Relaxed structures: La2Ni4ZnGa3

A uniaxial stress strained La2Ni4ZnGa3 along [110]. Positive strain is tensile. The atoms and the rest of the lattice relaxed, so that the only stress is the imposed one.

La2Ni4ZnGa3 (P-4m2), unstable to distortion according to a learned potential, relaxed in PBEsol (VASP):
{"group": "P-4m2", "cell": {"a": 4.187, "c": 9.616}, "sites": [["Ga", "1d", 0, 0, 0.5], ["Ga", "2g", 0, 0.5, 0.8809], ["La", "2g", 0, 0.5, 0.2434], ["Ni", "1a", 0, 0, 0], ["Ni", "1b", 0.5, 0.5, 0], ["Ni", "2g", 0, 0.5, 0.6308], ["Zn", "1c", 0.5, 0.5, 0.5]]}

La2Ni4ZnGa3 (P-4m2), -2.4% uniaxial strain along [110], relaxed in r2SCAN (VASP):
{"group": "C222", "cell": {"a": 5.834, "b": 6.118, "c": 9.675}, "sites": [["Ga", "2d", 0, 0, 0.5], ["Ga", "4k", 0.25, 0.25, 0.8821], ["La", "4k", 0.25, 0.25, 0.2443], ["Ni", "2a", 0, 0, 0], ["Ni", "2b", 0, 0.5, 0], ["Ni", "4k", 0.25, 0.25, 0.6299], ["Zn", "2c", 0, 0.5, 0.5]]}

La2Ni4ZnGa3 (P-4m2), -2.4% uniaxial strain along [110], relaxed in PBEsol (VASP):
{"group": "C222", "cell": {"a": 5.78, "b": 6.054, "c": 9.63}, "sites": [["Ga", "2d", 0, 0, 0.5], ["Ga", "4k", 0.25, 0.25, 0.8809], ["La", "4k", 0.25, 0.25, 0.2439], ["Ni", "2a", 0, 0, 0], ["Ni", "2b", 0, 0.5, 0], ["Ni", "4k", 0.25, 0.25, 0.6309], ["Zn", "2c", 0, 0.5, 0.5]]}

La2Ni4ZnGa3 (P-4m2), -1.2% uniaxial strain along [110], relaxed in r2SCAN (VASP):
{"group": "C222", "cell": {"a": 5.906, "b": 6.053, "c": 9.662}, "sites": [["Ga", "2d", 0, 0, 0.5], ["Ga", "4k", 0.25, 0.25, 0.882], ["La", "4k", 0.25, 0.25, 0.2439], ["Ni", "2a", 0, 0, 0], ["Ni", "2b", 0, 0.5, 0], ["Ni", "4k", 0.25, 0.25, 0.6297], ["Zn", "2c", 0, 0.5, 0.5]]}

La2Ni4ZnGa3 (P-4m2), -1.2% uniaxial strain along [110], relaxed in PBEsol (VASP):
{"group": "C222", "cell": {"a": 5.851, "b": 5.989, "c": 9.62}, "sites": [["Ga", "2d", 0, 0, 0.5], ["Ga", "4k", 0.25, 0.25, 0.8809], ["La", "4k", 0.25, 0.25, 0.2435], ["Ni", "2a", 0, 0, 0], ["Ni", "2b", 0, 0.5, 0], ["Ni", "4k", 0.25, 0.25, 0.6308], ["Zn", "2c", 0, 0.5, 0.5]]}

La2Ni4ZnGa3 (P-4m2), +1.2% uniaxial strain along [110], relaxed in r2SCAN (VASP):
{"group": "C222", "cell": {"a": 5.9, "b": 6.05, "c": 9.675}, "sites": [["Ga", "2d", 0, 0, 0.5], ["Ga", "4k", 0.25, 0.25, 0.118], ["La", "4k", 0.25, 0.25, 0.7561], ["Ni", "2a", 0, 0, 0], ["Ni", "2b", 0, 0.5, 0], ["Ni", "4k", 0.25, 0.25, 0.3701], ["Zn", "2c", 0, 0.5, 0.5]]}

La2Ni4ZnGa3 (P-4m2), +1.2% uniaxial strain along [110], relaxed in PBEsol (VASP):
{"group": "C222", "cell": {"a": 5.855, "b": 5.993, "c": 9.611}, "sites": [["Ga", "2d", 0, 0, 0.5], ["Ga", "4k", 0.25, 0.25, 0.1191], ["La", "4k", 0.25, 0.25, 0.7565], ["Ni", "2a", 0, 0, 0], ["Ni", "2b", 0, 0.5, 0], ["Ni", "4k", 0.25, 0.25, 0.3693], ["Zn", "2c", 0, 0.5, 0.5]]}

La2Ni4ZnGa3 (P-4m2), +2.4% uniaxial strain along [110], relaxed in r2SCAN (VASP):
{"group": "C222", "cell": {"a": 5.836, "b": 6.121, "c": 9.67}, "sites": [["Ga", "2d", 0, 0, 0.5], ["Ga", "4k", 0.25, 0.25, 0.118], ["La", "4k", 0.25, 0.25, 0.7557], ["Ni", "2a", 0, 0, 0], ["Ni", "2b", 0, 0.5, 0], ["Ni", "4k", 0.25, 0.25, 0.3702], ["Zn", "2c", 0, 0.5, 0.5]]}

La2Ni4ZnGa3 (P-4m2), +2.4% uniaxial strain along [110], relaxed in PBEsol (VASP):
{"group": "C222", "cell": {"a": 5.797, "b": 6.064, "c": 9.597}, "sites": [["Ga", "2d", 0, 0, 0.5], ["Ga", "4k", 0.25, 0.25, 0.119], ["La", "4k", 0.25, 0.25, 0.7563], ["Ni", "2a", 0, 0, 0], ["Ni", "2b", 0, 0.5, 0], ["Ni", "4k", 0.25, 0.25, 0.3696], ["Zn", "2c", 0, 0.5, 0.5]]}

La2Ni4ZnGa3 (P-4m2), +2.4% uniaxial strain along [110], other dimensions held, relaxed in r2SCAN (VASP):
{"group": "C222", "cell": {"a": 5.978, "b": 6.121, "c": 9.666}, "sites": [["Ga", "2d", 0, 0, 0.5], ["Ga", "4k", 0.25, 0.25, 0.1172], ["La", "4k", 0.25, 0.25, 0.757], ["Ni", "2a", 0, 0, 0], ["Ni", "2b", 0, 0.5, 0], ["Ni", "4k", 0.25, 0.25, 0.3713], ["Zn", "2c", 0, 0.5, 0.5]]}

La2Ni4ZnGa3 (P-4m2), +2.4% uniaxial strain along [110], other dimensions held, relaxed in PBEsol (VASP):
{"group": "C222", "cell": {"a": 5.922, "b": 6.064, "c": 9.616}, "sites": [["Ga", "2d", 0, 0, 0.5], ["Ga", "4k", 0.25, 0.25, 0.1184], ["La", "4k", 0.25, 0.25, 0.7574], ["Ni", "2a", 0, 0, 0], ["Ni", "2b", 0, 0.5, 0], ["Ni", "4k", 0.25, 0.25, 0.3703], ["Zn", "2c", 0, 0.5, 0.5]]}
